Relaxed structures: LuNi2B2C

Films of LuNi2B2C with (100) faces were cut to different thicknesses. Each has the bulk's composition, and bare surfaces. Indices refer to the conventional cell of the ordered crystal (I4/mmm). The in-plane lattice was held at the bulk's, and all atoms relaxed.

LuNi2B2C (I4/mmm), relaxed in r2SCAN (VASP):
{"group": "I4/mmm", "cell": {"a": 3.447, "c": 10.538}, "sites": [["B", "4e", 0, 0, 0.3586], ["C", "2b", 0, 0, 0.5], ["Lu", "2a", 0, 0, 0], ["Ni", "4d", 0, 0.5, 0.25]]}

The (100) surface of LuNi2B2C (I4/mmm), 3.4 Å film, relaxed in r2SCAN (VASP):
12
Lattice="10.5386 0 0 0 3.4469 0 0 0 14.7156" pbc="T T F"
C 0 1.723 6.36
B 1.465 1.723 6.513
B 9.074 1.723 6.513
Ni 2.553 0 6.577
Ni 7.986 0 6.577
Lu 5.269 1.723 6.857
Lu 0 0 7.858
Ni 2.717 1.723 8.139
Ni 7.822 1.723 8.139
B 3.805 0 8.203
B 6.734 0 8.203
C 5.269 0 8.355

The (100) surface of LuNi2B2C (I4/mmm), 5.1 Å film, relaxed in r2SCAN (VASP):
18
Lattice="10.5386 0 0 0 3.4469 0 0 0 16.4313" pbc="T T F"
C 0 1.723 6.396
Ni 2.561 0 6.55
Ni 7.978 0 6.55
B 1.431 1.723 6.596
Lu 5.269 1.723 6.588
B 9.108 1.723 6.596
Lu 0 0 8.216
B 3.742 0 8.216
C 5.269 0 8.216
B 6.797 0 8.216
Ni 2.643 1.723 8.216
Ni 7.896 1.723 8.216
B 1.431 1.723 9.835
Lu 5.269 1.723 9.843
B 9.108 1.723 9.835
Ni 2.561 0 9.882
Ni 7.978 0 9.882
C 0 1.723 10.035

The (100) surface of LuNi2B2C (I4/mmm), 6.9 Å film, relaxed in r2SCAN (VASP):
24
Lattice="10.5386 0 0 0 3.4469 0 0 0 18.1469" pbc="T T F"
C 0 1.723 6.39
Ni 2.554 0 6.543
Ni 7.985 0 6.543
B 1.441 1.723 6.56
B 9.098 1.723 6.56
Lu 5.269 1.723 6.667
Lu 0 0 8.115
B 3.757 0 8.202
C 5.269 0 8.209
B 6.782 0 8.202
Ni 2.631 1.723 8.209
Ni 7.907 1.723 8.209
Ni 2.638 0 9.938
Ni 7.9 0 9.938
C 0 1.723 9.938
B 1.513 1.723 9.945
B 9.026 1.723 9.945
Lu 5.269 1.723 10.032
Lu 0 0 11.479
B 3.829 0 11.587
B 6.71 0 11.587
Ni 2.716 1.723 11.604
Ni 7.823 1.723 11.604
C 5.269 0 11.757
